Relaxed structures: PtGe2

One point defect at a time was put into PtGe2: Pt-on-Ge antisite (site 1 of 2); Pt vacancy. The perfect cell has 36 atoms. Its lattice was held, and the atoms relaxed.

PtGe2 (P-1), relaxed in r2SCAN:
{"group": "P-1", "cell": {"a": 6.166, "b": 6.251, "c": 6.318, "alpha": 65.17, "beta": 90.0, "gamma": 90.0}, "sites": [["Ge", "2i", 0.1245, 0.6486, 0.6249], ["Ge", "2i", 0.1256, 0.1596, 0.1917], ["Ge", "2i", 0.3752, 0.1602, 0.6914], ["Ge", "2i", 0.3752, 0.648, 0.1251], ["Pt", "2i", 0.0009, 0.7702, 0.2054], ["Pt", "2i", 0.4986, 0.7705, 0.7059]]}

PtGe2 (P-1), relaxed in PBEsol:
{"group": "P-1", "cell": {"a": 6.158, "b": 6.219, "c": 6.293, "alpha": 115.39, "beta": 90.0, "gamma": 90.0}, "sites": [["Ge", "2i", 0.1263, 0.841, 0.1972], ["Ge", "2i", 0.1281, 0.3514, 0.6217], ["Ge", "2i", 0.3719, 0.3521, 0.1221], ["Ge", "2i", 0.374, 0.8408, 0.6971], ["Pt", "2i", 0.0018, 0.2289, 0.2017], ["Pt", "2i", 0.4979, 0.2284, 0.7022]]}

A neutral Pt-on-Ge antisite (site 1 of 2) in PtGe2 (P-1), 36-atom cell, relaxed in r2SCAN:
36
Lattice="6.2503 6.166 0.0478 2.6968 -6.166 -5.7136 -3.5536 6.166 -5.7614" pbc="T T T"
Ge 3.969 5.275 -10.353
Pt 0.084 0.018 -10.237
Pt 3.162 3.06 -9.719
Ge -0.655 2.383 -9.643
Ge 2.238 0.767 -9.233
Pt 4.162 6.802 -8.392
Ge -0.337 5.413 -7.807
Ge 5.942 5.317 -7.675
Ge 2.551 -2.32 -7.448
Pt -1.289 3.151 -7.365
Ge 2.542 3.855 -7.43
Pt 4.952 3.049 -7.346
Pt 1.821 -0.003 -6.851
Ge 4.205 0.743 -6.783
Pt 1.879 6.174 -6.843
Ge 0.821 2.289 -6.407
Ge 0.88 8.484 -6.423
Ge 7.116 2.31 -6.344
Ge 4.589 -2.271 -4.965
Ge -1.713 3.879 -4.969
Ge 4.541 3.856 -4.954
Ge 1.121 -0.778 -4.589
Ge 1.163 5.395 -4.618
Pt 3.526 -0.033 -4.49
Pt 3.586 6.128 -4.51
Ge 2.813 2.333 -3.951
Pt 0.44 3.079 -4.014
Ge 2.846 8.42 -3.961
Pt 6.702 3.073 -3.945
Ge -0.518 0.775 -3.529
Ge 5.404 0.993 -3.385
Ge 3.245 5.396 -2.108
Pt 2.258 3.099 -1.644
Ge 6.131 3.891 -1.648
Pt 5.384 6.188 -1.085
Ge 1.528 0.797 -1.025

A neutral Pt-on-Ge antisite (site 1 of 2) in PtGe2 (P-1), 36-atom cell, relaxed in PBEsol:
36
Lattice="6.2186 6.1578 0.0155 2.7122 -6.1578 -5.6782 -3.5063 6.1578 -5.6938" pbc="T T T"
Ge 3.952 5.28 -10.246
Pt 0.11 0.022 -10.149
Ge -0.589 2.387 -9.586
Pt 3.195 3.039 -9.638
Ge 2.255 0.776 -9.148
Pt 4.193 6.822 -8.295
Ge -0.279 5.394 -7.745
Ge 5.95 5.29 -7.642
Ge 2.566 -2.313 -7.369
Ge 2.563 3.85 -7.356
Pt 4.969 3.029 -7.339
Pt -1.243 3.152 -7.302
Pt 1.85 -0.002 -6.782
Ge 4.238 0.73 -6.781
Pt 1.925 6.175 -6.783
Ge 0.896 8.45 -6.362
Ge 0.838 2.26 -6.341
Ge 7.103 2.291 -6.303
Ge 4.607 -2.248 -4.972
Ge 4.561 3.858 -4.959
Ge -1.676 3.909 -4.926
Ge 1.177 5.387 -4.564
Ge 1.128 -0.774 -4.526
Pt 3.537 -0.038 -4.488
Pt 3.606 6.116 -4.541
Ge 2.821 2.321 -3.974
Pt 0.453 3.073 -3.964
Ge 2.866 8.4 -3.982
Pt 6.69 3.071 -3.918
Ge -0.511 0.798 -3.48
Ge 5.397 1.003 -3.385
Ge 3.255 5.362 -2.148
Pt 2.256 3.095 -1.669
Ge 6.1 3.893 -1.632
Pt 5.355 6.185 -1.079
Ge 1.527 0.799 -1.042

A neutral Pt vacancy in PtGe2 (P-1), 36-atom cell, relaxed in r2SCAN:
35
Lattice="6.2503 6.166 0.0478 2.6968 -6.166 -5.7136 -3.5536 6.166 -5.7614" pbc="T T T"
Ge 3.843 5.38 -10.357
Pt -0.029 0.041 -10.209
Pt 3.153 3.071 -9.779
Ge 2.2 0.766 -9.325
Ge -0.706 2.33 -9.261
Ge 5.989 5.259 -7.881
Ge -0.26 5.82 -7.881
Ge 2.542 -2.376 -7.582
Ge 2.464 3.842 -7.519
Pt 4.895 3.062 -7.365
Pt 1.842 -0.047 -6.928
Pt 1.931 6.246 -6.903
Ge 4.217 0.738 -6.822
Ge 0.636 2.218 -6.672
Ge 4.384 6.803 -6.74
Ge 0.928 8.588 -6.474
Ge 7.088 2.318 -6.383
Ge -1.867 3.888 -5.162
Ge 4.492 -2.345 -4.902
Ge 4.554 3.812 -4.947
Ge 1.163 5.373 -4.688
Ge 1.182 -0.81 -4.637
Pt 3.547 0.012 -4.545
Pt 3.564 6.129 -4.505
Pt 0.345 3.07 -4.24
Ge 2.754 2.335 -4.008
Pt 6.753 3.069 -3.943
Ge 2.838 8.444 -3.933
Ge -0.507 0.747 -3.597
Ge 5.753 0.79 -3.575
Ge 3.235 5.358 -2.111
Pt 2.252 3.067 -1.678
Ge 6.413 3.874 -1.605
Pt 5.385 6.16 -1.132
Ge 1.429 0.864 -0.954

A neutral Pt vacancy in PtGe2 (P-1), 36-atom cell, relaxed in PBEsol:
35
Lattice="6.2186 6.1578 0.0155 2.7122 -6.1578 -5.6782 -3.5063 6.1578 -5.6938" pbc="T T T"
Ge 3.864 5.38 -10.259
Pt 0.025 0.063 -10.143
Pt 3.196 3.064 -9.694
Ge 2.229 0.789 -9.234
Ge -0.65 2.348 -9.156
Ge 5.963 5.269 -7.842
Ge -0.234 5.558 -7.812
Ge 2.536 -2.36 -7.49
Ge 2.496 3.849 -7.436
Pt 4.919 3.061 -7.342
Pt 1.846 -0.031 -6.855
Ge 4.235 0.735 -6.812
Pt 1.936 6.236 -6.84
Ge 4.376 6.935 -6.756
Ge 0.671 2.229 -6.581
Ge 0.92 8.546 -6.426
Ge 7.082 2.28 -6.337
Ge -1.778 3.931 -5.122
Ge 4.514 -2.349 -4.936
Ge 4.561 3.841 -4.948
Ge 1.174 -0.813 -4.576
Ge 1.187 5.376 -4.615
Pt 3.553 -0.023 -4.541
Pt 3.589 6.139 -4.518
Pt 0.388 3.073 -4.163
Ge 2.791 2.3 -4.022
Pt 6.726 3.052 -3.928
Ge 2.876 8.453 -3.942
Ge 5.705 0.797 -3.551
Ge -0.486 0.782 -3.54
Ge 3.245 5.333 -2.14
Pt 2.227 3.067 -1.724
Ge 6.383 3.869 -1.61
Pt 5.369 6.148 -1.132
Ge 1.482 0.825 -1.012
